Computed properties of Fe6InPb5 (Imm2)

Fe6InPb5 was modelled from FeSn (P6/mmm) by replacing Sn by In, then replacing 83.3% of the In by Pb in an ordered pattern.

Method
We optimised the atoms and lattice with plane-wave r2SCAN in our DFT code, keeping the symmetry. We then ran the hybrid HISS (our DFT code) on the result.

Computing times, on virtual CPUs of a shared AMD EPYC server
Method | k-points | One run
r2SCAN (our DFT code) | 7×7×7 | 6.1 min on 2 CPUs
HISS (our DFT code) | 7×7×7 | 4.6 min on 16 CPUs
PBEsol+DMFT (w2dynamics) | 8×8×8 | not given
One run is the wall time to compute the 12-atom cell from scratch, at fixed geometry with those k-points, plus any analysis of its bands, orbitals and charges, which differs between methods. DMFT's k-points and times are for primitive cells, which can have fewer atoms, and one run covers its bands and all the iterations of its loop.

r2SCAN tends to overstate a metal's moments. HISS tends to make a metal's bands too wide and its moments too large, so a GGA is often nearer to measurement. HISS is a doubly range-separated hybrid on PBE, with exact exchange only at middle range. Bulk Fe6InPb5 was computed with parallel spins. At its relaxed geometry under PBEsol, the lower of two antiparallel starts ends within 15 meV per magnetic atom, so the true order is left open. That test may not hold for r2SCAN, which finds much larger moments.

Structure
The crystal is orthorhombic (Imm2). Its primitive cell in fractional coordinates:
a, b, c = 5.463, 7.199, 7.199 Å; α, β, γ = 81.98°, 112.3°, 112.3°
Fe 0.4992 0.0019 0.9965
Fe 0.0008 0.5035 0.4981
Fe 0.2527 0.2475 0.7503
Fe 0.7549 0.7497 0.2525
Fe 0.7451 0.2475 0.7503
Fe 0.2473 0.7497 0.2525
Pb 0.0019 0.0017 0.0022
Pb 0.4981 0.4978 0.4983
Pb 0.25 0.59 0.91
Pb 0.75 0.0764 0.4236
Pb 0.75 0.4159 0.0841
In 0.25 0.9185 0.5815

Stability
At 0 K, r2SCAN finds no imaginary vibration at the zone centre. In r2SCAN it is unstable against its elements.

Properties
Property | r2SCAN | HISS
Formation energy (eV/atom) | 0.264 | n/a
Spin moment per atom (μB) | 1.32 | 1.44
Volume per atom (Å³) | 20.19 | n/a

It has no band gap in r2SCAN, and the states at the Fermi level are mainly Fe d. It has none in HISS either. SOGGA11 in the program VASP disagrees on the formation energy, giving 0.111 eV/atom. PBEsol in our DFT code disagrees on the volume per atom, giving 18.72 Å³. Dynamical mean-field theory (PBEsol+DMFT in w2dynamics; U = 6.6 eV and J = 0.82 eV on Fe d) describes the paramagnet at 600 K. Such results depend on U and J. The paramagnet is a bad metal, in which d electrons of Fe scatter too strongly to form quasiparticles, so it has no mass enhancement. It has unscreened d moments of up to 2.0 μB.